Relaxed structures: Hf5Ti2C7

One point defect at a time was put into Hf5Ti2C7: C vacancy (site 4 of 4); Hf vacancy (site 1 of 3). The perfect cell has 42 atoms. Its lattice was held, and the atoms relaxed.

A neutral C vacancy (site 4 of 4) in Hf5Ti2C7 (C2/m), 42-atom cell, relaxed in r2SCAN:
41
Lattice="4.8394 2.794 0 4.8394 -2.794 0 -1.6131 -0.9313 -18.3826" pbc="T T T"
C 3.227 -1.863 -17.042
C 4.839 0.932 -17.042
Ti -0.14 -0.081 -15.756
Ti 3.365 -0.081 -15.755
Ti 6.452 0.161 -15.755
C 1.613 -0.932 -14.614
C 4.839 -0.931 -14.614
C 3.226 1.863 -14.614
Hf 3.226 -1.863 -13.179
Hf 1.613 0.931 -13.246
Hf 4.839 0.931 -13.179
C -0.002 -0.001 -11.896
C 3.228 -0.001 -11.896
C 6.453 0.002 -11.896
Hf 1.613 -0.929 -10.52
Hf 4.841 -0.933 -10.52
Hf 3.224 1.861 -10.52
C 3.226 -1.862 -9.19
C 1.613 0.931 -9.192
C 4.839 0.931 -9.19
Hf 0 0 -7.837
Hf 3.227 0 -7.837
Hf 6.452 0.001 -7.837
C 1.613 -0.931 -6.49
C 4.839 -0.931 -6.49
C 3.226 1.863 -6.49
Hf 3.226 -1.864 -5.155
Hf 1.614 0.932 -5.155
Hf 4.838 0.932 -5.155
C 0.003 0.002 -3.788
C 3.226 -0.003 -3.789
C 6.45 0.001 -3.789
Ti 1.613 -0.931 -2.622
Ti 4.839 -0.931 -2.622
Ti 3.227 1.863 -2.587
C 3.226 -1.856 -1.319
C 1.607 0.928 -1.319
C 4.845 0.928 -1.319
Hf 3.226 -0.069 -0.07
Hf 0.06 0.034 -0.07
Hf 6.393 0.034 -0.07

A neutral C vacancy (site 4 of 4) in Hf5Ti2C7 (C2/m), 42-atom cell, relaxed in PBEsol:
41
Lattice="4.8061 2.7748 0 4.8061 -2.7748 0 -1.602 -0.9249 -18.2285" pbc="T T T"
C 3.204 -1.85 -16.898
C 4.806 0.925 -16.898
Ti -0.128 -0.074 -15.63
Ti 3.332 -0.074 -15.629
Ti 6.408 0.148 -15.629
C 1.603 -0.924 -14.497
C 4.807 -0.925 -14.497
C 3.204 1.85 -14.497
Hf 3.204 -1.85 -13.08
Hf 1.602 0.925 -13.139
Hf 4.806 0.925 -13.08
C -0.002 -0.001 -11.796
C 3.206 0 -11.796
C 6.409 0.002 -11.796
Hf 1.602 -0.923 -10.437
Hf 4.808 -0.926 -10.437
Hf 3.202 1.849 -10.437
C 3.204 -1.85 -9.111
C 1.602 0.925 -9.113
C 4.806 0.925 -9.111
Hf 0 0 -7.77
Hf 3.204 0 -7.77
Hf 6.408 0 -7.77
C 1.602 -0.925 -6.432
C 4.806 -0.925 -6.432
C 3.204 1.85 -6.432
Hf 3.204 -1.851 -5.103
Hf 1.603 0.926 -5.104
Hf 4.805 0.926 -5.103
C 0.003 0.002 -3.751
C 3.204 -0.003 -3.751
C 6.405 0.001 -3.751
Ti 1.602 -0.925 -2.592
Ti 4.806 -0.925 -2.592
Ti 3.205 1.85 -2.559
C 3.204 -1.841 -1.316
C 1.595 0.921 -1.316
C 4.813 0.92 -1.316
Hf 3.204 -0.063 -0.064
Hf 0.054 0.031 -0.064
Hf 6.354 0.032 -0.064

A neutral Hf vacancy (site 1 of 3) in Hf5Ti2C7 (C2/m), 42-atom cell, relaxed in r2SCAN:
41
Lattice="4.8394 2.794 0 4.8394 -2.794 0 -1.6131 -0.9313 -18.3826" pbc="T T T"
C 3.223 -1.865 -17.044
C 6.452 -1.859 -17.046
C 4.843 0.929 -17.046
Ti 4.838 -2.794 -15.82
Ti 3.226 -0.001 -15.82
Ti 6.453 0 -15.837
C 1.613 -0.927 -14.587
C 4.837 -0.933 -14.587
C 3.23 1.86 -14.587
Hf 6.453 -1.862 -13.257
Hf 4.84 0.931 -13.257
Hf 3.225 -1.863 -13.246
C 0 0 -11.886
C 3.226 0 -11.886
C 6.453 0 -11.888
Hf 1.601 -0.923 -10.54
Hf 4.852 -0.924 -10.54
Hf 3.227 1.848 -10.54
C 3.227 -1.862 -9.154
C 1.613 0.932 -9.202
C 4.84 0.931 -9.202
Hf 4.82 -2.782 -7.806
Hf 3.227 -0.023 -7.806
Hf 6.473 0.012 -7.806
C 1.523 -0.879 -6.53
C 4.93 -0.879 -6.531
C 3.227 1.758 -6.53
Hf 1.613 0.931 -5.138
Hf 4.839 0.931 -5.138
C 0.099 -0.057 -3.715
C 6.354 -0.057 -3.715
C 3.226 0.114 -3.715
Ti 1.648 -0.952 -2.616
Ti 4.803 -0.952 -2.616
Ti 8.065 -0.891 -2.616
C 3.226 -1.863 -1.383
C 1.613 0.931 -1.318
C 4.839 0.931 -1.318
Hf 0.014 -0.009 -0.021
Hf 3.226 0.016 -0.021
Hf 6.438 -0.008 -0.021

A neutral Hf vacancy (site 1 of 3) in Hf5Ti2C7 (C2/m), 42-atom cell, relaxed in PBEsol:
41
Lattice="4.8061 2.7748 0 4.8061 -2.7748 0 -1.602 -0.9249 -18.2285" pbc="T T T"
C 3.201 -1.851 -16.902
C 6.408 -1.847 -16.903
C 4.809 0.923 -16.903
Ti 4.805 -2.775 -15.688
Ti 3.204 -0.001 -15.688
Ti 6.409 0 -15.702
C 1.602 -0.921 -14.476
C 4.804 -0.926 -14.476
C 3.207 1.848 -14.476
Hf 3.203 -1.85 -13.14
Hf 6.408 -1.849 -13.149
Hf 4.807 0.925 -13.149
C 0 0 -11.789
C 3.204 0 -11.789
C 6.408 0 -11.79
Hf 1.591 -0.918 -10.455
Hf 4.817 -0.919 -10.455
Hf 3.205 1.837 -10.455
C 3.204 -1.85 -9.075
C 1.602 0.925 -9.117
C 4.806 0.925 -9.117
Hf 4.79 -2.765 -7.744
Hf 3.204 -0.019 -7.744
Hf 6.425 0.01 -7.744
C 1.526 -0.881 -6.462
C 4.882 -0.881 -6.462
C 3.204 1.762 -6.462
Hf 1.602 0.925 -5.089
Hf 4.806 0.925 -5.089
C 0.083 -0.048 -3.687
C 6.325 -0.048 -3.687
C 3.204 0.096 -3.687
Ti 1.635 -0.944 -2.583
Ti 4.773 -0.944 -2.583
Ti 8.01 -0.887 -2.583
C 3.204 -1.85 -1.379
C 1.602 0.925 -1.323
C 4.806 0.925 -1.323
Hf 0.012 -0.008 -0.015
Hf 3.204 0.015 -0.016
Hf 6.396 -0.007 -0.015
